Crystal record: AgGeN (P63mc)

AgGeN was modelled from AgSnN (P63mc; itself made from LiSnN by substitution) by replacing Sn by Ge.

How was it computed?
VASP relaxed the cell in PBE, with PBE PAW potentials (N, Ge_d, Ag), a 520 eV cutoff, Gaussian smearing of 0.1 eV. A copy was also relaxed with the machine-learned potential PET-OMat-S.

Computing times, on virtual CPUs of a shared server
Method | k-points | One run
PBE (VASP) | 14×14×4 | 87 s on 1 CPU
SCAN (VASP) | 14×14×4 | 4.5 min on 1 CPU
PET-OMat-S | n/a | under 1 s on 1 CPU
One run is the wall time to compute the 6-atom cell from scratch, at fixed geometry with those k-points, plus any analysis of its bands, orbitals and charges, which differs between methods.

A machine-learned potential finds that this structure, once disturbed, distorts and gains at least 186 meV per atom. The density of states is a broadened average over interpolated bands, and can be 20% or more from the value at the Fermi level itself.

Where are the atoms?
Hexagonal, P63mc (No. 186), with a = 3.028 Å, c = 11.070 Å
N 2b (2/3, 1/3, 0.0675)
Ag 2b (1/3, 2/3, 0.2854)
Ge 2a (0, 0, 0.4917)

What is known of its stability?
At 0 K, PET-OMat-S finds it unstable, with imaginary vibration at the zone centre (down to 49i cm⁻¹). In PBE it is unstable against its elements.

What does the calculation predict?
Property | Method and value
Formation energy (eV/atom) | PBE gives 0.297, PET-OMat-S gives 0.267
Volume per atom (Å³) | PBE gives 14.65, PET-OMat-S gives 14.77
Density of states at E_F (states/eV per atom) | PBE gives 0.05

It has no band gap in PBE. Local-orbital PBEsol in the program SIESTA disagrees on the formation energy, giving 0.141 eV/atom.